Relaxed structures: TaTi3C2Si2

Hydrostatic pressure was applied to TaTi3C2Si2. The atoms and the lattice relaxed at each pressure.

TaTi3C2Si2 (Pmm2), relaxed in r2SCAN (VASP):
{"group": "Pmm2", "cell": {"a": 3.031, "b": 5.696, "c": 6.414}, "sites": [["C", "2h", 0.5, 0.2547, 0.1379], ["Si", "2g", 0, 0.232, 0.6615], ["Ta", "1b", 0, 0.5, 0.0073], ["Ti", "1a", 0, 0, 0.0215], ["Ti", "1c", 0.5, 0, 0.3798], ["Ti", "1d", 0.5, 0.5, 0.3986]]}

TaTi3C2Si2 (Pmm2), relaxed in PBEsol (GPAW):
{"group": "Pmm2", "cell": {"a": 2.992, "b": 5.668, "c": 6.383}, "sites": [["C", "2h", 0.5, 0.2536, 0.1381], ["Si", "2g", 0, 0.2342, 0.6616], ["Ta", "1b", 0, 0.5, 0.0071], ["Ti", "1a", 0, 0, 0.0208], ["Ti", "1c", 0.5, 0, 0.3809], ["Ti", "1d", 0.5, 0.5, 0.3977]]}

TaTi3C2Si2 (Pmm2), at 3 GPa, relaxed in r2SCAN (VASP):
{"group": "Pmm2", "cell": {"a": 3.01, "b": 5.672, "c": 6.371}, "sites": [["C", "2h", 0.5, 0.2547, 0.1378], ["Si", "2g", 0, 0.2313, 0.6614], ["Ta", "1b", 0, 0.5, 0.0058], ["Ti", "1a", 0, 0, 0.0212], ["Ti", "1c", 0.5, 0, 0.3804], ["Ti", "1d", 0.5, 0.5, 0.4003]]}

TaTi3C2Si2 (Pmm2), at 3 GPa, relaxed in PBEsol (GPAW):
{"group": "Pmm2", "cell": {"a": 2.972, "b": 5.646, "c": 6.345}, "sites": [["C", "2h", 0.5, 0.2536, 0.1381], ["Si", "2g", 0, 0.2336, 0.6615], ["Ta", "1b", 0, 0.5, 0.0058], ["Ti", "1a", 0, 0, 0.0204], ["Ti", "1c", 0.5, 0, 0.3814], ["Ti", "1d", 0.5, 0.5, 0.3991]]}

TaTi3C2Si2 (Pmm2), at 6 GPa, relaxed in r2SCAN (VASP):
{"group": "Pmm2", "cell": {"a": 2.99, "b": 5.65, "c": 6.334}, "sites": [["C", "2h", 0.5, 0.2548, 0.1378], ["Si", "2g", 0, 0.2307, 0.6613], ["Ta", "1b", 0, 0.5, 0.0044], ["Ti", "1a", 0, 0, 0.0208], ["Ti", "1c", 0.5, 0, 0.3808], ["Ti", "1d", 0.5, 0.5, 0.4018]]}

TaTi3C2Si2 (Pmm2), at 6 GPa, relaxed in PBEsol (GPAW):
{"group": "Pmm2", "cell": {"a": 2.952, "b": 5.625, "c": 6.308}, "sites": [["C", "2h", 0.5, 0.2536, 0.1382], ["Si", "2g", 0, 0.2329, 0.6614], ["Ta", "1b", 0, 0.5, 0.0046], ["Ti", "1a", 0, 0, 0.02], ["Ti", "1c", 0.5, 0, 0.3818], ["Ti", "1d", 0.5, 0.5, 0.4005]]}

TaTi3C2Si2 (Pmm2), at 9 GPa, relaxed in r2SCAN (VASP):
{"group": "Pmm2", "cell": {"a": 2.971, "b": 5.63, "c": 6.299}, "sites": [["C", "2h", 0.5, 0.2548, 0.1379], ["Si", "2g", 0, 0.23, 0.6612], ["Ta", "1b", 0, 0.5, 0.0031], ["Ti", "1a", 0, 0, 0.0205], ["Ti", "1c", 0.5, 0, 0.3811], ["Ti", "1d", 0.5, 0.5, 0.4031]]}

TaTi3C2Si2 (Pmm2), at 9 GPa, relaxed in PBEsol (GPAW):
{"group": "Pmm2", "cell": {"a": 2.934, "b": 5.606, "c": 6.273}, "sites": [["C", "2h", 0.5, 0.2537, 0.1383], ["Si", "2g", 0, 0.2323, 0.6613], ["Ta", "1b", 0, 0.5, 0.0034], ["Ti", "1a", 0, 0, 0.0196], ["Ti", "1c", 0.5, 0, 0.3821], ["Ti", "1d", 0.5, 0.5, 0.4017]]}
